Sb2OSeS (P1)

This crystal was modelled from As2OS2 (P1) by replacing 50% of the S by Se in an ordered pattern, then replacing As by Sb.

How was it computed?
Our DFT code relaxed the cell in HSE06, with our DFT code's soft PAW datasets, plane waves to 420 eV, Gaussian smearing of 0.02 eV, and energies, forces and stresses corrected to twice the k-points along each axis by r2SCAN's change. A copy was also relaxed with r2SCAN (our DFT code).

Computing times, on virtual CPUs of a shared AMD EPYC server
Method | k-points | One run
HSE06 (our DFT code) | 4×3×2 | 1.7 min on 1 CPU
r2SCAN (our DFT code) | 6×5×3 | 2.3 min on 1 CPU
r2SCAN+D3(BJ) (our DFT code) | 6×5×3 | 56 s on 1 CPU
MS1 (VASP) | 6×5×3 | not given
One run is the wall time to compute the 10-atom cell from scratch, at fixed geometry with those k-points, plus any analysis of its bands, orbitals and charges, which differs between methods. Semilocal runs correct the energies, forces and stresses of HSE06 (our DFT code) for a coarse k-mesh, and a single run's time leaves them out.

Spin-orbit coupling is left out of the properties listed below, though the crystal holds Sb. The formation energy's elemental references include the S8 molecule. The HSE06 k-mesh is coarse, which can put its gap about 0.05 eV off.

What does the calculation predict?
Property | HSE06 | r2SCAN
Band gap (eV) | 1.65 | 1.23
Formation energy (eV/atom) | −0.587 | −0.659
Volume per atom (Å³) | 25.47 | 24.24
Harmonic-mean electron mass (m_e) | n/a | 0.278

In HSE06 the gap is indirect. Local-orbital LDA in the program CP2K disagrees on the band gap, giving 0.30 eV. PBEsol in our DFT code disagrees on the band gap, giving 0.43 eV. Local-orbital PBEsol in the program SIESTA has no result, as its relaxation didn't settle in 14 steps. The machine-learned potential MACE-MPA-0 has no result, as it relaxes the parent to another structure.

What is known of its stability?
At 0 K, HSE06 finds no imaginary vibration at the zone centre.

Where are the atoms?
Triclinic, P1 (No. 1), with a = 4.155 Å, b = 6.232 Å, c = 10.200 Å, α = 74.7°, β = 89.5°, γ = 88.8°
O (0.893, 0.414, 0.3063), (0.392, 0.343, 0.4451)
S (0.884, 0.674, 0.9495), (0.884, 0.938, 0.5643)
Se (0.372, 0.856, 0.2114), (0.368, 0.174, 0.8091)
Sb (0.818, 0.017, 0.0184), (0.880, 0.348, 0.5100), (0.385, 0.425, 0.2421), (0.289, 0.803, 0.7502)